Orthorhombic LaPb2 from first principles

LaPb2 was modelled from LaBi2 (Cmcm; itself a constructed crystal) by relaxing it anew from a structure of space group Cmmm, then replacing Bi by Pb.

Structure relaxed by PBEsol in the program VASP. Also run on that structure: the hybrid HSE06 (VASP). Relaxed separately: the machine-learned potential SevenNet-l3i5.

Computing times, on virtual CPUs of a shared Intel Xeon server
Method | k-points | One run
PBEsol (VASP) | 8×8×8 | 3 min on 4 CPUs
r2SCAN (VASP) | 8×8×8 | 4.5 min on 6 CPUs
r2SCAN-L (VASP) | 8×8×8 | 17 min on 6 CPUs
HSE06 (VASP) | 8×8×8 | 82 min on 16 CPUs
SevenNet-l3i5 | n/a | under 1 s on 1 CPU
One run is the wall time to compute the 6-atom cell from scratch, at fixed geometry with those k-points, plus any analysis of its bands, orbitals and charges, which differs between methods. HSE06 (VASP) takes its exact exchange from every second k-point along each axis.

HSE06 tends to make a metal's bands too wide and its moments too large, so a GGA is often nearer to measurement. The density of states is a broadened average over interpolated bands, and can be 20% or more from the value at the Fermi level itself.

The crystal is orthorhombic (Cmmm). Its primitive cell in POSCAR format:
LaPb2
1.0
2.3518 -7.8699 0
2.3518 7.8699 0
0 0 4.8206
La Pb
2 4
Direct
0.6484 0.3516 0
0.3516 0.6484 0
0 0 0
0.5 0.5 0.5
0.8238 0.1762 0.5
0.1762 0.8238 0.5

Property | Method and value
Formation energy (eV/atom) | PBEsol gives −0.568, SevenNet-l3i5 gives −0.535
Volume per atom (Å³) | PBEsol gives 29.74, SevenNet-l3i5 gives 31.87
Bulk modulus (GPa) | SevenNet-l3i5 gives 48
Density of states at E_F (states/eV per atom) | PBEsol gives 0.54, HSE06 gives 0.41

It has no band gap in PBEsol, and the states at the Fermi level are mainly Pb p and La d. It has none in HSE06 either.

At 0 K, SevenNet-l3i5 finds a vibration that is very soft or unstable.